Relaxed structures: SrSnS3

In SrSnS3, one Sn atom in 8 was replaced by In, Pb or Bi. All runs used one cell of 40 atoms, in which the atoms and the lattice relaxed.

SrSnS3 (Pnma), relaxed in PBEsol:
{"group": "Pnma", "cell": {"a": 8.115, "b": 3.868, "c": 14.11}, "sites": [["S", "4c", 0.0295, 0.75, 0.3939], ["S", "4c", 0.1454, 0.75, 0.997], ["S", "4c", 0.1962, 0.25, 0.2175], ["Sn", "4c", 0.1742, 0.75, 0.5599], ["Sr", "4c", 0.0832, 0.25, 0.8232]]}

In substituting for Sn in SrSnS3 (Pnma), 1 in 8, spin-polarized, relaxed in PBEsol:
40
Lattice="0 -7.7574 0 8.0671 0 -0.0198 -0.0341 3.8787 14.1503" pbc="T T T"
S 1.172 -6.788 0.064
S 1.17 -2.909 0.069
Sn 5.455 -6.788 0.836
Sn 5.459 -2.909 0.817
S 3.812 -4.84 1.461
S 3.812 -0.978 1.461
Sr 0.694 -4.856 2.548
Sr 0.694 -0.962 2.548
S 6.485 -2.909 3.04
S 6.494 -6.788 3.058
S 2.491 0.97 3.948
S 2.452 -2.909 4.008
Sr 4.692 -4.852 4.568
Sr 4.692 -0.966 4.568
S 7.81 -4.808 5.585
S 7.81 -1.01 5.585
Sn 1.392 -2.909 6.242
In 1.408 0.97 6.186
S 5.19 -2.909 7.001
S 5.166 0.97 6.999
S 2.851 -4.799 7.168
S 2.851 -1.019 7.168
Sn 6.651 -4.869 7.908
Sn 6.651 -0.949 7.908
S 0.184 -2.909 8.601
S 0.2 0.97 8.602
Sr 3.299 0.97 9.528
Sr 3.319 -2.909 9.558
S 5.559 -4.851 10.123
S 5.559 -0.967 10.123
S 1.541 -0.97 11.081
S 1.541 2.91 11.081
Sr 7.345 -2.909 11.594
Sr 7.35 0.97 11.578
S 4.234 0.97 12.641
S 4.238 -2.909 12.657
Sn 2.59 -0.967 13.295
Sn 2.59 2.907 13.295
S 6.878 -0.975 14.056
S 6.878 2.914 14.056

In substituting for Sn in SrSnS3 (Pnma), 1 in 8, spin-polarized, relaxed in r2SCAN:
40
Lattice="0 -7.8084 0 8.2579 0 -0.0206 -0.036 3.9042 14.2498" pbc="T T T"
S 1.257 -6.832 0.083
S 1.255 -2.928 0.089
Sn 5.57 -6.832 0.811
Sn 5.573 -2.928 0.795
S 3.925 -4.872 1.447
S 3.925 -0.984 1.447
Sr 0.664 -4.888 2.568
Sr 0.664 -0.968 2.568
S 6.594 -6.832 3.037
S 6.586 -2.928 3.02
S 2.494 0.976 4.012
S 2.454 -2.928 4.076
Sr 4.751 -4.883 4.594
Sr 4.751 -0.973 4.594
S 8.011 -4.833 5.65
S 8.011 -1.024 5.65
Sn 1.407 -2.928 6.314
In 1.431 0.976 6.259
S 5.378 -2.928 7.012
S 5.355 0.976 7.014
S 2.854 -4.822 7.255
S 2.854 -1.034 7.255
Sn 6.827 -4.9 7.939
Sn 6.827 -0.956 7.939
S 0.17 -2.928 8.639
S 0.183 0.976 8.639
Sr 3.447 -2.928 9.629
Sr 3.419 0.976 9.596
S 5.743 -4.882 10.151
S 5.743 -0.974 10.151
S 1.63 -0.977 11.2
S 1.63 2.929 11.2
Sr 7.566 -2.928 11.675
Sr 7.569 0.976 11.655
S 4.315 -2.928 12.768
S 4.312 0.976 12.754
Sn 2.664 -0.974 13.417
Sn 2.664 2.926 13.417
S 6.983 -0.981 14.134
S 6.983 2.933 14.134

Pb substituting for Sn in SrSnS3 (Pnma), 1 in 8, relaxed in PBEsol:
40
Lattice="0 -7.7775 0 8.0896 0 -0.0189 -0.0329 3.8888 14.162" pbc="T T T"
S 1.172 -6.805 0.028
S 1.175 -2.917 0.035
Sn 5.463 -6.805 0.836
Sn 5.46 -2.917 0.818
S 3.813 -4.858 1.483
S 3.813 -0.975 1.483
Sr 0.679 -4.858 2.488
Sr 0.679 -0.975 2.488
S 6.505 -2.917 3.046
S 6.517 -6.805 3.064
S 2.516 0.972 3.878
S 2.442 -2.917 3.999
Sr 4.727 -4.851 4.548
Sr 4.727 -0.982 4.548
S 7.788 -4.792 5.569
S 7.788 -1.041 5.569
Sn 1.384 -2.917 6.23
Pb 1.443 0.972 6.2
S 5.181 -2.917 7.047
S 5.199 0.972 7.019
S 2.917 -4.781 7.126
S 2.917 -1.052 7.126
Sn 6.661 -4.875 7.939
Sn 6.661 -0.958 7.939
S 0.205 -2.917 8.598
S 0.174 0.972 8.678
Sr 3.331 -2.917 9.616
Sr 3.33 0.972 9.573
S 5.58 -4.858 10.153
S 5.58 -0.975 10.153
S 1.548 -0.968 11.086
S 1.548 2.912 11.086
Sr 7.377 -2.917 11.635
Sr 7.366 0.972 11.641
S 4.248 0.972 12.648
S 4.252 -2.917 12.661
Sn 2.599 -0.973 13.309
Sn 2.599 2.917 13.309
S 6.885 -0.976 14.103
S 6.885 2.921 14.103

Pb substituting for Sn in SrSnS3 (Pnma), 1 in 8, relaxed in r2SCAN:
40
Lattice="0 -7.8158 0 8.3143 0 -0.0173 -0.0307 3.9079 14.2254" pbc="T T T"
S 1.267 -6.839 0.054
S 1.271 -2.931 0.061
Sn 5.597 -6.839 0.811
Sn 5.593 -2.931 0.797
S 3.944 -4.884 1.467
S 3.944 -0.978 1.467
Sr 0.634 -4.879 2.499
Sr 0.634 -0.982 2.499
S 6.634 -6.839 3.042
S 6.622 -2.931 3.025
S 2.517 0.977 3.942
S 2.449 -2.931 4.053
Sr 4.804 -4.875 4.577
Sr 4.804 -0.987 4.577
S 8.027 -4.817 5.613
S 8.027 -1.045 5.613
Sn 1.407 -2.931 6.287
Pb 1.451 0.977 6.254
S 5.405 0.977 7.031
S 5.395 -2.931 7.06
S 2.922 -4.816 7.181
S 2.922 -1.046 7.181
Sn 6.86 -4.889 7.945
Sn 6.86 -0.972 7.945
S 0.194 -2.931 8.615
S 0.161 0.977 8.665
Sr 3.49 0.977 9.62
Sr 3.494 -2.931 9.657
S 5.807 -4.884 10.167
S 5.807 -0.978 10.167
S 1.661 -0.973 11.172
S 1.661 2.927 11.172
Sr 7.651 -2.931 11.689
Sr 7.642 0.977 11.698
S 4.348 -2.931 12.742
S 4.345 0.977 12.734
Sn 2.693 -0.978 13.398
Sn 2.693 2.932 13.398
S 7.018 -0.98 14.144
S 7.018 2.934 14.144

Bi substituting for Sn in SrSnS3 (Pnma), 1 in 8, spin-polarized, relaxed in PBEsol:
40
Lattice="0 -7.8072 0 8.0656 0 -0.0298 -0.0514 3.9036 14.1834" pbc="T T T"
S 1.168 -6.831 0.025
S 1.171 -2.928 0.03
Sn 5.45 -6.831 0.832
Sn 5.448 -2.928 0.805
S 3.803 -4.874 1.473
S 3.803 -0.982 1.473
Sr 0.69 -4.875 2.487
Sr 0.69 -0.98 2.487
S 6.489 -2.928 3.031
S 6.506 -6.831 3.064
S 2.527 0.976 3.859
S 2.447 -2.928 4.007
Sr 4.717 -4.868 4.546
Sr 4.717 -0.987 4.546
S 7.744 -4.743 5.546
S 7.744 -1.112 5.546
Sn 1.388 -2.928 6.24
Bi 1.377 0.976 6.179
S 5.186 0.976 7.016
S 5.147 -2.928 7.055
S 2.905 -4.789 7.153
S 2.905 -1.066 7.153
Sn 6.639 -4.895 7.955
Sn 6.639 -0.961 7.955
S 0.189 -2.928 8.615
S 0.154 0.976 8.738
Sr 3.297 -2.928 9.631
Sr 3.304 0.976 9.592
S 5.54 -4.872 10.161
S 5.54 -0.984 10.161
S 1.52 -0.97 11.101
S 1.52 2.922 11.101
Sr 7.33 -2.928 11.644
Sr 7.312 0.976 11.651
S 4.222 -2.928 12.678
S 4.217 0.976 12.658
Sn 2.571 -0.977 13.324
Sn 2.571 2.928 13.324
S 6.85 -0.984 14.116
S 6.85 2.935 14.116

Bi substituting for Sn in SrSnS3 (Pnma), 1 in 8, spin-polarized, relaxed in r2SCAN:
40
Lattice="0 -7.8458 0 8.2737 0 -0.0363 -0.0637 3.9229 14.2847" pbc="T T T"
S 1.262 -6.865 0.043
S 1.264 -2.942 0.048
Sn 5.576 -6.865 0.804
Sn 5.573 -2.942 0.78
S 3.926 -4.895 1.453
S 3.926 -0.989 1.453
Sr 0.652 -4.898 2.496
Sr 0.652 -0.986 2.496
S 6.616 -6.865 3.036
S 6.6 -2.942 3.008
S 2.535 0.981 3.91
S 2.435 -2.942 4.074
Sr 4.791 -4.891 4.572
Sr 4.791 -0.993 4.572
S 7.944 -4.786 5.619
S 7.944 -1.098 5.619
Bi 1.417 0.981 6.244
Sn 1.387 -2.942 6.31
S 5.365 0.981 7.046
S 5.356 -2.942 7.064
S 2.913 -4.802 7.217
S 2.913 -1.082 7.217
Sn 6.817 -4.924 7.988
Sn 6.817 -0.961 7.988
S 0.169 -2.942 8.656
S 0.123 0.981 8.779
Sr 3.424 -2.942 9.703
Sr 3.425 0.981 9.659
S 5.726 -4.893 10.193
S 5.726 -0.991 10.193
S 1.61 -0.977 11.221
S 1.61 2.938 11.221
Sr 7.565 -2.942 11.725
Sr 7.545 0.981 11.729
S 4.301 -2.942 12.792
S 4.297 0.981 12.773
Sn 2.647 -0.981 13.444
Sn 2.647 2.943 13.444
S 6.957 -0.987 14.19
S 6.957 2.949 14.19
